Relaxed structures: ZnGeN2

In ZnGeN2, a fraction x of the Zn atoms was replaced by Cd. Every composition used one cell of 16 atoms with 4 of these sites, and the atoms and the lattice relaxed.

ZnGeN2 (Pna21), relaxed in HSE06 (VASP):
{"group": "Pna2_1", "cell": {"a": 5.452, "b": 6.437, "c": 5.187}, "sites": [["Ge", "4a", 0.0761, 0.6255, 0.9999], ["N", "4a", 0.0648, 0.6087, 0.3575], ["N", "4a", 0.0992, 0.1418, 0.3939], ["Zn", "4a", 0.084, 0.1245, 0.9987]]}

Zn3CdGe4N8 (P1), relaxed in PBEsol (VASP):
16
Lattice="5.4957 -0.0001 0.0059 -0.0001 6.5253 0.003 0.0056 0.0024 5.2489" pbc="T T T"
Cd 0.452 0.808 0.009
N 0.372 3.981 1.869
N 3.109 5.802 1.872
N 3.287 2.359 2.043
N 0.542 0.915 2.227
Ge 2.371 0.822 2.632
Ge 5.068 2.475 2.638
Zn 2.283 4.081 2.619
Zn 5.023 5.685 2.626
N 2.55 0.724 4.483
N 5.066 2.643 4.485
N 4.914 5.512 4.646
N 2.19 4.181 4.669
Ge 0.416 4.081 5.244
Ge 3.173 5.678 5.245
Zn 3.205 2.479 5.252

Zn3CdGe4N8 (P1), relaxed in r2SCAN (VASP):
16
Lattice="5.5031 0.0001 0.0059 0.0001 6.5518 0.0027 0.0057 0.0022 5.2549" pbc="T T T"
Cd 0.45 0.811 0.004
N 0.367 3.989 1.867
N 3.108 5.832 1.869
N 3.296 2.361 2.05
N 0.548 0.924 2.239
Ge 2.378 0.825 2.637
Ge 5.077 2.484 2.643
Zn 2.285 4.096 2.619
Zn 5.031 5.708 2.629
N 2.564 0.722 4.484
N 5.077 2.662 4.486
N 2.187 4.205 4.68
N 4.915 5.526 4.657
Ge 0.412 4.097 5.25
Ge 3.175 5.701 5.249
Zn 3.211 2.492 5.257

ZnCdGe2N4 (Pc), relaxed in PBEsol (VASP):
{"group": "Pc", "cell": {"a": 5.31, "b": 5.54, "c": 8.491, "beta": 128.64}, "sites": [["Cd", "2a", 0.876, 0.1681, 0.3758], ["Ge", "2a", 0.1258, 0.3273, 0.1254], ["Ge", "2a", 0.3746, 0.1835, 0.8745], ["N", "2a", 0.04, 0.2115, 0.8902], ["N", "2a", 0.2737, 0.3579, 0.6547], ["N", "2a", 0.438, 0.1465, 0.359], ["N", "2a", 0.7462, 0.3277, 0.0954], ["Zn", "2a", 0.6258, 0.3353, 0.6249]]}

ZnCdGe2N4 (Pc), relaxed in r2SCAN (VASP):
{"group": "Pc", "cell": {"a": 5.318, "b": 5.547, "c": 8.521, "beta": 128.55}, "sites": [["Cd", "2a", 0.8771, 0.1688, 0.3759], ["Ge", "2a", 0.1258, 0.3269, 0.1255], ["Ge", "2a", 0.3745, 0.1844, 0.8745], ["N", "2a", 0.0419, 0.2133, 0.8913], ["N", "2a", 0.2741, 0.3589, 0.6561], ["N", "2a", 0.4351, 0.1454, 0.3578], ["N", "2a", 0.7459, 0.327, 0.094], ["Zn", "2a", 0.6256, 0.3355, 0.6249]]}

ZnCd3Ge4N8 (P1), relaxed in PBEsol (VASP):
16
Lattice="5.5804 -0.0006 0.0102 -0.0008 6.7545 -0.0007 0.0097 -0.0006 5.3676" pbc="T T T"
Cd 3.222 2.575 0.006
N 0.444 4.008 1.857
N 3 6.017 1.867
N 0.61 1.041 2.221
N 3.377 2.43 2.247
Ge 2.41 0.85 2.692
Ge 5.209 2.555 2.7
Zn 2.309 4.23 2.679
Cd 5.117 5.88 2.678
N 2.542 0.645 4.535
N 5.308 2.74 4.543
N 2.17 4.436 4.721
N 4.963 5.688 4.916
Cd 0.455 0.831 5.361
Ge 0.43 4.221 5.362
Ge 3.168 5.878 5.365

ZnCd3Ge4N8 (P1), relaxed in r2SCAN (VASP):
16
Lattice="5.5871 -0.0012 0.0104 -0.0015 6.7946 -0.001 0.0099 -0.0008 5.3747" pbc="T T T"
N 0.442 4.02 1.853
N 2.993 6.062 1.864
N 0.616 1.055 2.234
N 3.387 2.435 2.257
Ge 2.416 0.855 2.697
Ge 5.221 2.569 2.704
Zn 2.311 4.259 2.683
Cd 5.127 5.912 2.678
N 2.556 0.64 4.536
N 5.324 2.763 4.544
N 2.165 4.474 4.732
N 4.962 5.709 4.935
Cd 0.451 0.833 5.363
Cd 3.23 2.593 5.374
Ge 0.426 4.244 5.368
Ge 3.167 5.913 5.373

CdGeN2 (Pna21), relaxed in HSE06 (VASP):
{"group": "Pna2_1", "cell": {"a": 5.62, "b": 6.88, "c": 5.422}, "sites": [["Cd", "4a", 0.08, 0.1236, 0.997], ["Ge", "4a", 0.0661, 0.6255, 0.0002], ["N", "4a", 0.0473, 0.5922, 0.3399], ["N", "4a", 0.1152, 0.1582, 0.4128]]}

CdGeN2 (Pna21), relaxed in PBEsol (VASP):
{"group": "Pna2_1", "cell": {"a": 5.618, "b": 6.863, "c": 5.43}, "sites": [["Cd", "4a", 0.0796, 0.124, 0.9981], ["Ge", "4a", 0.0668, 0.6254, 0.0002], ["N", "4a", 0.049, 0.5938, 0.3411], ["N", "4a", 0.1134, 0.1563, 0.4107]]}

CdGeN2 (Pna21), relaxed in r2SCAN (VASP):
{"group": "Pna2_1", "cell": {"a": 5.625, "b": 6.909, "c": 5.438}, "sites": [["Cd", "4a", 0.0788, 0.1237, 0.9972], ["Ge", "4a", 0.0661, 0.6254, 0.0002], ["N", "4a", 0.0472, 0.5924, 0.34], ["N", "4a", 0.1145, 0.1579, 0.4126]]}
